Orthorhombic V2In4O9 from first principles

The starting structure is that of Bi2Al4O9 (Pbam), with Bi replaced by V, and Al replaced by In.

VASP relaxed the atoms and the lattice in PBE+U, with PBE PAW potentials (O, V_pv, In_d), a 520 eV cutoff, Gaussian smearing of 0.05 eV, U = 3.25 eV on V d and 3×3×4 k-points along the computed cell's own vectors. r2SCAN was run once at that geometry, with no U, from the same starting spins. The spins are collinear and spin–orbit coupling is left out, so no moment has an orbital part. An atom's moment is the part within a sphere round it, so the atoms' moments needn't add up to the cell's. In a test, such moments on V to Ni lay typically 0.2 to 0.4 μB from measured ordered moments. In a test, a search of spin orders like the one below ended with antiparallel spins for three in four known antiferromagnets, and with parallel ones for seven in eight ferromagnets.

Computing times, on virtual CPUs of a shared server
Method | k-points | Work | Runs | Total CPU time
PBE+U (VASP) | 3×3×4 | 1 cell of 30 atoms, relaxed | 20 | 20 h
r2SCAN (VASP) | 3×3×4 | 1 cell of 30 atoms, fixed geometry | 1 | 2.7 h
A total includes any relaxation, mostly from another method's geometry, and further runs for band edges, spin states, other properties or references, whose cells and meshes can differ.

A machine-learned potential finds that the relaxed structure, once disturbed, distorts and gains about 12 meV per atom or more. The atoms moved far, or the cell changed much in shape, as it relaxed. So its bonds may not be those of the starting structure. The PBE+U formation energy is against the pure elements, each relaxed by the same method but with no U on V. It includes the fitted corrections of Wang et al. (2021) that the Materials Project uses: −0.687 eV for each O and −1.700 eV for each V. In a test on known compounds, such values lay typically 0.05 eV per atom from measured enthalpies, and over 0.18 in one case of ten. It doesn't show whether the crystal is stable against other compounds.

The crystal is orthorhombic (Pbam). Its 30-atom cell in extended XYZ format, in Å:
30
Lattice="7.5263 0 0 0 9.1208 0 0 0 7.0275" pbc="T T T"
O 2.563 8.458 0
O 4.963 0.663 0
O 6.326 5.223 0
O 1.2 3.898 0
O 3.005 7.939 3.514
O 4.521 1.182 3.514
O 6.768 5.742 3.514
O 0.758 3.379 3.514
O 6.206 2.83 1.702
O 1.321 6.291 1.702
O 2.443 1.73 5.325
O 5.084 7.39 5.325
O 0 0 3.514
O 3.763 4.56 3.514
O 2.443 1.73 1.702
O 5.084 7.39 1.702
O 6.206 2.83 5.325
O 1.321 6.291 5.325
V 1.832 6.727 0
V 5.695 2.393 0
V 5.595 6.954 0
V 1.932 2.167 0
In 0.886 7.352 3.514
In 6.64 1.769 3.514
In 4.649 6.329 3.514
In 2.877 2.791 3.514
In 0 4.56 1.789
In 3.763 0 5.239
In 0 4.56 5.239
In 3.763 0 1.789

Spin moments in μB, in the same order of atoms:
PBE+U: −0.02 −0.02 0.02 0.02 0.00 0.00 0.00 0.00 −0.05 −0.05 0.05 0.05 0.00 0.00 0.05 0.05 −0.05 −0.05 1.82 1.82 −1.82 −1.82 0.00 0.00 0.00 0.00 0.00 0.00 0.00 0.00
r2SCAN: −0.01 −0.01 0.01 0.01 0.00 0.00 0.00 0.00 −0.05 −0.05 0.05 0.05 0.00 0.00 0.05 0.05 −0.05 −0.05 1.71 1.71 −1.71 −1.71 0.00 0.00 0.00 0.00 0.00 0.00 0.00 0.00

Property | Method and value
Net spin moment of the 30-atom cell | PBE+U gives 0.00 μB, r2SCAN gives 0.01 μB
Formation energy | PBE+U gives −1.866 eV/atom
Volume | PBE+U gives 16.08 Å³ per atom

In PBE+U the state given has antiparallel spins that cancel, and a gap at the computed k-points. Its spins started with sizes of 3 μB on V. The crystal was first relaxed from a start with parallel spins, and two other patterns of signs were then tried at that geometry. The lower lay 28 meV per atom of V below the first state, so it was relaxed in its turn and is the one given. The first had parallel spins, with a net moment of 8.00 μB for this cell. An order that wasn't tried may lie lower. The relaxation kept the symmetry of the atoms and their starting spins. Any distortions of under 0.02 Å were then averaged out.